Crystal record: CoIrGe2 (Pmn21)

CoIrGe2 was modelled from CoGe (Pnma) by replacing 50% of the Co by Ir in an ordered pattern.

Method
The geometry is from r2SCAN (our DFT code, 500 eV cutoff) under symmetry constraints. Values from PBEsol (our DFT code), the machine-learned potential PET-OMat-S and r2SCAN-L (VASP) follow a separate relaxation.

Computing times, on virtual CPUs of a shared AMD EPYC server
Method | k-points | One run
r2SCAN (our DFT code) | 7×12×6 | 2.4 min on 1 CPU
r2SCAN (VASP) | 7×12×6 | not given
PBEsol (our DFT code) | 7×12×6 | 86 s on 1 CPU
r2SCAN (our DFT code, second run) | 7×12×6 | 76 s on 1 CPU
r2SCAN-L (VASP) | 7×12×6 | not given
PET-OMat-S | n/a | under 1 s on 1 CPU
PBEsol+DMFT (w2dynamics) | 10×6×6 | not given
One run is the wall time to compute the 8-atom cell from scratch, at fixed geometry with those k-points, plus any analysis of its bands, orbitals and charges, which differs between methods. DMFT's k-points and times are for primitive cells, which can have fewer atoms, and one run covers its bands and all the iterations of its loop.

The properties listed below are for a state with no moment on Co. r2SCAN-L is an orbital-free form of r2SCAN, which takes the density's Laplacian in place of the kinetic energy density. The density of states is a broadened average over interpolated bands, and can be 20% or more from the value at the Fermi level itself.

Structure
The crystal is orthorhombic, Pmn21 (No. 31), with a = 3.481 Å, b = 5.390 Å, c = 6.168 Å. Its sites are Ir 2a (0, 0.756, 0.793); Co 2a (0, 0.251, 0.709); Ge 2a (0, 0.937, 0.419), 2a (0, 0.453, 0.080).

Stability
At 0 K, r2SCAN finds no imaginary vibration at the zone centre. Its r2SCAN energy of mixing from CoGe and IrGe in the Pnma structure is +12 meV/atom.

Properties
Formation energy (eV/atom): r2SCAN gives −0.184, PBEsol gives −0.288, PET-OMat-S gives −0.261, r2SCAN-L gives −0.193
Volume per atom (Å³): r2SCAN gives 14.46, PBEsol gives 14.25, PET-OMat-S gives 14.85, r2SCAN-L gives 14.84
Bulk modulus (GPa): PBEsol gives 170, PET-OMat-S gives 158
Density of states within 0.4 eV of E_F (states/eV per atom): r2SCAN gives 0.69, PBEsol gives 0.76, r2SCAN-L gives 0.71
Shear modulus (GPa): PBEsol gives 56, PET-OMat-S gives 64
Debye temperature from elasticity (K): PBEsol gives 305, PET-OMat-S gives 327

It has no band gap in r2SCAN, and the states at the Fermi level are mainly Co d and Ir d. The hybrid HSE06 in our DFT code has no result, as it relaxes the crystal to another structure. Dynamical mean-field theory (PBEsol+DMFT in w2dynamics; U = 7.3 eV and J = 0.88 eV on Co d) describes the paramagnet at 600 K. Such results depend on U and J. The paramagnet is a Fermi liquid. It has a mass enhancement of 1.3 and no large unscreened d moment.